Crystal record: Rb3LiI4 (Pm-3m)

This crystal was derived from RbI (Fm-3m) by replacing 25% of the Rb by Li in an ordered pattern.

How was it computed?
We optimised the atoms and lattice with plane-wave PBEsol in VASP, keeping the symmetry. We then ran the hybrid HSE06@PBE (GPAW) on the result. For comparison we relaxed it with the machine-learned potential PET-OMAD-S.

Computing times, on virtual CPUs of a shared server
Method | k-points | One run
PBEsol (VASP) | 3×3×3 | not given
r2SCAN (Quantum ESPRESSO) | 3×3×3 | 9.7 min on 2 CPUs
HSE06@PBE (GPAW) | 2×2×2 | not given
PET-OMAD-S | n/a | 1.3 s on 1 CPU
One run is the wall time to compute the 8-atom cell from scratch, at fixed geometry with those k-points, plus any analysis of its bands, orbitals and charges, which differs between methods.

A machine-learned potential finds that this structure, once disturbed, distorts and gains at least 82 meV per atom. Spin-orbit coupling is left out of the properties listed below, though the crystal holds I. The formation energy's elemental references include the I2 molecule.

Where are the atoms?
data_Rb3LiI4
_symmetry_space_group_name_H-M 'Pm-3m'
_symmetry_Int_Tables_number 221
_cell_length_a 7.089
_cell_length_b 7.089
_cell_length_c 7.089
_cell_angle_alpha 90
_cell_angle_beta 90
_cell_angle_gamma 90
loop_
_atom_site_label
_atom_site_fract_x
_atom_site_fract_y
_atom_site_fract_z
Li1 0 0 0
Rb1 0 0.5 0.5
I1 0.5 0.5 0.5
I2 0 0 0.5

What is known of its stability?
At 0 K, PBEsol finds it unstable, with imaginary vibration at the zone centre (down to 149i cm⁻¹).

What does the calculation predict?
Property | PBEsol | HSE06@PBE | PET-OMAD-S
Band gap (eV) | 3.22 | 4.13 | n/a
Formation energy (eV/atom) | −1.480 | n/a | −1.448
Volume per atom (Å³) | 44.53 | n/a | 44.40
Bulk modulus (GPa) | 12 | n/a | 12
Harmonic-mean electron mass (m_e) | 0.385 | n/a | n/a

In PBEsol the gap is direct in this ordered cell; the valence edge is mainly I p.